Relaxed structures: MgB2

Films of MgB2 with (11-20) faces were cut to different thicknesses. Each has the bulk's composition, and bare surfaces. The in-plane lattice was held at the bulk's, and all atoms relaxed.

The (11-20) surface of MgB2 (P6/mmm), 6.1 Å film, relaxed in LDA (VASP):
12
Lattice="3.463 0 0 0 5.2636 0 0 0 17.5585" pbc="T T F"
Mg 0 2.632 6.401
B 1.731 0.785 6.667
B 1.731 4.479 6.667
Mg 0 0 8.044
B 1.731 1.785 7.979
B 1.731 3.479 7.979
Mg 0 2.632 9.515
B 1.731 0.847 9.58
B 1.731 4.417 9.58
B 1.731 1.847 10.892
B 1.731 3.417 10.892
Mg 0 0 11.157

The (11-20) surface of MgB2 (P6/mmm), 7.6 Å film, relaxed in LDA (VASP):
15
Lattice="3.463 0 0 0 5.2636 0 0 0 19.078" pbc="T T F"
Mg 0 2.632 6.402
B 1.731 0.784 6.664
B 1.731 4.48 6.664
Mg 0 0 8.042
B 1.731 1.784 8.007
B 1.731 3.48 8.007
B 1.731 0.856 9.539
Mg 0 2.632 9.539
B 1.731 4.408 9.539
Mg 0 0 11.036
B 1.731 1.784 11.071
B 1.731 3.48 11.071
B 1.731 0.784 12.414
B 1.731 4.48 12.414
Mg 0 2.632 12.676

The (11-20) surface of MgB2 (P6/mmm), 9.1 Å film, relaxed in LDA (VASP):
18
Lattice="3.463 0 0 0 5.2636 0 0 0 20.5975" pbc="T T F"
Mg 0 2.632 6.398
B 1.731 0.783 6.657
B 1.731 4.481 6.657
Mg 0 0 8.045
B 1.731 1.78 7.996
B 1.731 3.484 7.996
Mg 0 2.632 9.534
B 1.731 0.861 9.56
B 1.731 4.402 9.56
B 1.731 1.771 11.038
B 1.731 3.493 11.038
Mg 0 0 11.064
B 1.731 0.852 12.602
Mg 0 2.632 12.552
B 1.731 4.411 12.602
B 1.731 1.849 13.94
B 1.731 3.414 13.94
Mg 0 0 14.2

The (11-20) surface of MgB2 (P6/mmm), 10.6 Å film, relaxed in LDA (VASP):
21
Lattice="3.463 0 0 0 5.2636 0 0 0 22.1171" pbc="T T F"
Mg 0 2.632 6.401
B 1.731 0.784 6.658
B 1.731 4.48 6.658
Mg 0 0 8.049
B 1.731 1.775 8.001
B 1.731 3.489 8.001
Mg 0 2.632 9.546
B 1.731 0.865 9.552
B 1.731 4.399 9.552
Mg 0 0 11.059
B 1.731 1.757 11.059
B 1.731 3.507 11.059
B 1.731 0.865 12.565
Mg 0 2.632 12.571
B 1.731 4.399 12.565
Mg 0 0 14.068
B 1.731 1.775 14.116
B 1.731 3.489 14.116
B 1.731 0.784 15.459
B 1.731 4.48 15.459
Mg 0 2.632 15.716
